Relaxed structures: Ga2AlBN4

In Ga2AlBN4, one B atom in 4 was replaced by Si, Ge or In. All runs used one cell of 32 atoms, in which the atoms and the lattice relaxed.

Ga2AlBN4 (P-42m), relaxed in r2SCAN+SOC:
{"group": "P-42m", "cell": {"a": 4.249, "c": 4.247}, "sites": [["Al", "1a", 0, 0, 0], ["B", "1d", 0.5, 0.5, 0], ["Ga", "2f", 0, 0.5, 0.5], ["N", "4n", 0.273, 0.273, 0.2164]]}

Ga2AlBN4 (P-42m), relaxed in HISS+SOC:
{"group": "P-42m", "cell": {"a": 4.222, "c": 4.216}, "sites": [["Al", "1a", 0, 0, 0], ["B", "1d", 0.5, 0.5, 0], ["Ga", "2f", 0, 0.5, 0.5], ["N", "4n", 0.273, 0.273, 0.2175]]}

Si substituting for B in Ga2AlBN4 (P-42m), 1 in 4, relaxed in r2SCAN:
{"group": "I-42m", "cell": {"a": 8.561, "c": 8.604}, "sites": [["Al", "8i", 0.2465, 0.2465, 0.0012], ["B", "2a", 0, 0, 0], ["B", "4c", 0, 0.5, 0], ["Ga", "16j", 0.0025, 0.254, 0.754], ["N", "8i", 0.1121, 0.1121, 0.8925], ["N", "8i", 0.1213, 0.1213, 0.3838], ["N", "16j", 0.1125, 0.3867, 0.6068], ["Si", "2b", 0, 0, 0.5]]}

Si substituting for B in Ga2AlBN4 (P-42m), 1 in 4, relaxed in PBEsol:
{"group": "I-42m", "cell": {"a": 8.564, "c": 8.586}, "sites": [["Al", "8i", 0.2463, 0.2463, 0.0014], ["B", "2a", 0, 0, 0], ["B", "4c", 0, 0.5, 0], ["Ga", "16j", 0.0027, 0.2541, 0.7541], ["N", "8i", 0.1114, 0.1114, 0.893], ["N", "8i", 0.1215, 0.1215, 0.3832], ["N", "16j", 0.1118, 0.3874, 0.6062], ["Si", "2b", 0, 0, 0.5]]}

Si substituting for B in Ga2AlBN4 (P-42m), 1 in 4, relaxed in r2SCAN+SOC:
{"group": "I-42m", "cell": {"a": 8.561, "c": 8.604}, "sites": [["Al", "8i", 0.2465, 0.2465, 0.0012], ["B", "2a", 0, 0, 0], ["B", "4c", 0, 0.5, 0], ["Ga", "16j", 0.0025, 0.254, 0.754], ["N", "8i", 0.1121, 0.1121, 0.8925], ["N", "8i", 0.1213, 0.1213, 0.3838], ["N", "16j", 0.1125, 0.3867, 0.6068], ["Si", "2b", 0, 0, 0.5]]}

Si substituting for B in Ga2AlBN4 (P-42m), 1 in 4, relaxed in HSE06:
{"group": "I-42m", "cell": {"a": 8.56, "c": 8.585}, "sites": [["Al", "8i", 0.2464, 0.2464, 0.0011], ["B", "2a", 0, 0, 0], ["B", "4c", 0, 0.5, 0], ["Ga", "16j", 0.0021, 0.2541, 0.7541], ["N", "8i", 0.1119, 0.1119, 0.8923], ["N", "8i", 0.1211, 0.1211, 0.3839], ["N", "16j", 0.1122, 0.3867, 0.6067], ["Si", "2b", 0, 0, 0.5]]}

Ge substituting for B in Ga2AlBN4 (P-42m), 1 in 4, relaxed in r2SCAN:
{"group": "I-42m", "cell": {"a": 8.61, "c": 8.641}, "sites": [["Al", "8i", 0.2443, 0.2443, 0.0011], ["B", "2a", 0, 0, 0], ["B", "4c", 0, 0.5, 0], ["Ga", "16j", 0.0026, 0.2558, 0.7557], ["Ge", "2b", 0, 0, 0.5], ["N", "8i", 0.1112, 0.1112, 0.8924], ["N", "8i", 0.1297, 0.1297, 0.3753], ["N", "16j", 0.1119, 0.3867, 0.606]]}

Ge substituting for B in Ga2AlBN4 (P-42m), 1 in 4, relaxed in PBEsol:
{"group": "I-42m", "cell": {"a": 8.612, "c": 8.623}, "sites": [["Al", "8i", 0.2442, 0.2442, 0.0015], ["B", "2a", 0, 0, 0], ["B", "4c", 0, 0.5, 0], ["Ga", "16j", 0.003, 0.2559, 0.7558], ["Ge", "2b", 0, 0, 0.5], ["N", "8i", 0.1106, 0.1106, 0.893], ["N", "8i", 0.1297, 0.1297, 0.3749], ["N", "16j", 0.1112, 0.3874, 0.6056]]}

Ge substituting for B in Ga2AlBN4 (P-42m), 1 in 4, relaxed in r2SCAN+SOC:
{"group": "I-42m", "cell": {"a": 8.61, "c": 8.641}, "sites": [["Al", "8i", 0.2443, 0.2443, 0.0011], ["B", "2a", 0, 0, 0], ["B", "4c", 0, 0.5, 0], ["Ga", "16j", 0.0026, 0.2558, 0.7557], ["Ge", "2b", 0, 0, 0.5], ["N", "8i", 0.1112, 0.1112, 0.8924], ["N", "8i", 0.1297, 0.1297, 0.3753], ["N", "16j", 0.1119, 0.3867, 0.606]]}

In substituting for B in Ga2AlBN4 (P-42m), 1 in 4, relaxed in r2SCAN:
{"group": "I-42m", "cell": {"a": 8.662, "c": 8.662}, "sites": [["Al", "8i", 0.242, 0.242, 0.9991], ["B", "2a", 0, 0, 0], ["B", "4c", 0, 0.5, 0], ["Ga", "16j", 0.0004, 0.2578, 0.7575], ["In", "2b", 0, 0, 0.5], ["N", "8i", 0.1099, 0.1099, 0.8912], ["N", "8i", 0.143, 0.143, 0.3624], ["N", "16j", 0.1107, 0.3862, 0.605]]}

In substituting for B in Ga2AlBN4 (P-42m), 1 in 4, relaxed in PBEsol:
{"group": "I-42m", "cell": {"a": 8.664, "c": 8.646}, "sites": [["Al", "8i", 0.2419, 0.2419, 0.9997], ["B", "2a", 0, 0, 0], ["B", "4c", 0, 0.5, 0], ["Ga", "16j", 0.0008, 0.258, 0.7576], ["In", "2b", 0, 0, 0.5], ["N", "8i", 0.1094, 0.1094, 0.8917], ["N", "8i", 0.1429, 0.1429, 0.3622], ["N", "16j", 0.11, 0.3868, 0.6046]]}

In substituting for B in Ga2AlBN4 (P-42m), 1 in 4, relaxed in r2SCAN+SOC:
{"group": "I-42m", "cell": {"a": 8.662, "c": 8.661}, "sites": [["Al", "8i", 0.242, 0.242, 0.9991], ["B", "2a", 0, 0, 0], ["B", "4c", 0, 0.5, 0], ["Ga", "16j", 0.0004, 0.2578, 0.7574], ["In", "2b", 0, 0, 0.5], ["N", "8i", 0.1099, 0.1099, 0.8912], ["N", "8i", 0.1429, 0.1429, 0.3625], ["N", "16j", 0.1107, 0.3862, 0.605]]}

In substituting for B in Ga2AlBN4 (P-42m), 1 in 4, relaxed in HISS+SOC:
{"group": "I-42m", "cell": {"a": 8.604, "c": 8.597}, "sites": [["Al", "8i", 0.2421, 0.2421, 0.9988], ["B", "2a", 0, 0, 0], ["B", "4c", 0, 0.5, 0], ["Ga", "16j", 0.0001, 0.2578, 0.7574], ["In", "2b", 0, 0, 0.5], ["N", "8i", 0.11, 0.11, 0.8905], ["N", "8i", 0.1422, 0.1422, 0.3628], ["N", "16j", 0.1106, 0.386, 0.6056]]}

In substituting for B in Ga2AlBN4 (P-42m), 1 in 4, relaxed in HSE06:
{"group": "I-42m", "cell": {"a": 8.651, "c": 8.648}, "sites": [["Al", "8i", 0.242, 0.242, 0.999], ["B", "2a", 0, 0, 0], ["B", "4c", 0, 0.5, 0], ["Ga", "16j", 0.0004, 0.2579, 0.7576], ["In", "2b", 0, 0, 0.5], ["N", "8i", 0.1097, 0.1097, 0.8912], ["N", "8i", 0.1427, 0.1427, 0.3626], ["N", "16j", 0.1104, 0.3863, 0.6049]]}
